Relaxed structures: In2GaPAs2

Films of In2GaPAs2 with (11-20) faces were cut to different thicknesses. Each has the bulk's composition, and bare surfaces. Indices refer to the conventional cell of the ordered crystal (P3m1). The in-plane lattice was held at the bulk's, and all atoms relaxed.

The (11-20) surface of In2GaPAs2 (P3m1), 4.2 Å film, relaxed in PBE (Quantum ESPRESSO):
12
Lattice="10.3522 0 0 0 7.3075 0 0 0 15.1094" pbc="T T F"
As 7.067 6.284 6.11
As 3.425 1.449 6.348
P 0.25 3.768 6.301
Ga 2.385 3.511 7.25
In 9.457 5.865 7.193
In 5.883 1.046 7.282
In 5.883 4.7 7.828
In 9.457 2.211 7.916
Ga 2.385 7.164 7.86
P 0.25 0.114 8.808
As 3.425 5.103 8.761
As 7.067 2.631 8.999

The (11-20) surface of In2GaPAs2 (P3m1), 6.3 Å film, relaxed in PBE (Quantum ESPRESSO):
18
Lattice="10.3522 0 0 0 7.3075 0 0 0 17.2187" pbc="T T F"
As 6.915 6.026 6.141
P 0.163 3.631 6.3
As 3.246 1.247 6.362
In 5.858 1.045 6.809
In 9.473 5.902 6.832
Ga 2.399 3.492 6.976
P 0.212 0.132 8.609
Ga 2.633 0.222 8.609
As 7.073 2.602 8.609
In 9.769 2.609 8.609
As 3.444 5.083 8.609
In 6.166 5.124 8.609
Ga 2.399 3.492 10.242
In 5.858 1.045 10.41
In 9.473 5.902 10.386
As 3.246 1.247 10.857
P 0.163 3.631 10.919
As 6.915 6.026 11.077

The (11-20) surface of In2GaPAs2 (P3m1), 8.4 Å film, relaxed in PBE (Quantum ESPRESSO):
24
Lattice="10.3522 0 0 0 7.3075 0 0 0 19.3281" pbc="T T F"
As 6.94 6.048 6.065
P 0.161 3.639 6.29
As 3.237 1.244 6.388
In 5.825 0.979 6.925
In 9.442 5.865 6.954
Ga 2.359 3.457 7.087
In 6.085 5.007 8.39
Ga 2.589 0.128 8.537
In 9.689 2.526 8.473
P 0.189 0.091 8.68
As 7.02 2.536 8.677
As 3.401 5.018 8.685
As 3.401 1.364 10.643
P 0.189 3.744 10.648
As 7.02 6.19 10.652
Ga 2.589 3.781 10.792
In 6.085 1.354 10.938
In 9.689 6.18 10.855
Ga 2.359 7.111 12.241
In 9.442 2.211 12.374
In 5.825 4.633 12.403
As 3.237 4.898 12.941
P 0.161 7.292 13.038
As 6.94 2.394 13.263
